ZnSnH6 (R-3)

ZnSnH6 was derived from ZnSnF6 (R-3) by replacing F by H.

Method
Structure relaxed by PBEsol in the program VASP. Relaxed separately: r2SCAN (GPAW).

Computing times, on virtual CPUs of a shared AMD EPYC server
Method | k-points | One run
PBEsol (VASP) | 9×9×9 | not given
r2SCAN (GPAW) | 9×9×9 | 3 min on 8 CPUs
rMS-RPBEl (VASP) | 9×9×9 | not given
HSE06 (VASP) | 8×8×8 | not given
RPA@r2SCAN (VASP) | n/a | not given
One run is the wall time to compute the 8-atom cell from scratch, at fixed geometry with those k-points, plus any analysis of its bands, orbitals and charges, which differs between methods. HSE06 (VASP) takes its exact exchange from every second k-point along each axis. The RPA's time for a cell covers about twenty starts of its program, on the primitive cell and several k-meshes, which count as one run.

PBEsol: This metal's shear constants change too much with the k-mesh or smearing to give. The density of states is a broadened average over interpolated bands, and can be 20% or more from the value at the Fermi level itself.

Structure
{"space_group": "R-3 (No. 148, hexagonal axes)", "abc_angstrom": [5.079, 5.079, 12.544], "angles": [90, 90, 120], "sites": [["H", "18f", 0.1994, 0.3215, 0.0803], ["Zn", "3a", 0, 0, 0], ["Sn", "3b", 0, 0, 0.5]]}

Stability
rMS-RPBEl in the program VASP and the machine-learned potential PET-MAD-S 1.6 relax the crystal into a higher symmetry, or very nearly so. In PBEsol it is unstable against its elements. The RPA's numerical error is about 5 meV per atom in a crystal with a clear gap and 15 in one without, or at times three times that, so it doesn't resolve smaller differences. In RPA@r2SCAN (VASP), at the PBEsol geometry and so with some strain energy, this crystal's formation energy from the elements is 0.420 eV/atom.

Properties
Property | Method and value
Formation energy (eV/atom) | PBEsol gives 0.294
Volume per atom (Å³) | PBEsol gives 11.68, r2SCAN gives 10.21
Density of states at E_F (states/eV per atom) | PBEsol gives 0.13, r2SCAN gives 0.11

It has no band gap in PBEsol. It has none in HSE06 either.